Relaxed structures: Ni4GeSi

In Ni4GeSi, every Ni atom was replaced by Co, Ru, Pd or Pt. Each began in the structure of Ni4GeSi, and the atoms and the lattice relaxed within its symmetry.

Pt4GeSi (P-6m2), unstable to distortion according to a learned potential, relaxed in PBEsol (VASP):
{"group": "P-6m2", "cell": {"a": 4.134, "c": 6.062}, "sites": [["Ge", "1c", "1/3", "2/3", 0], ["Pt", "1a", 0, 0, 0], ["Pt", "1d", "1/3", "2/3", 0.5], ["Pt", "2i", "2/3", "1/3", 0.2553], ["Si", "1b", 0, 0, 0.5]]}

Ru4GeSi (P-6m2), held on the lattice of Ni4GeSi, relaxed in PBEsol (VASP):
{"group": "P-6m2", "cell": {"a": 3.923, "c": 4.968}, "sites": [["Ge", "1c", "1/3", "2/3", 0], ["Ru", "1a", 0, 0, 0], ["Ru", "1d", "1/3", "2/3", 0.5], ["Ru", "2i", "2/3", "1/3", 0.2525], ["Si", "1b", 0, 0, 0.5]]}
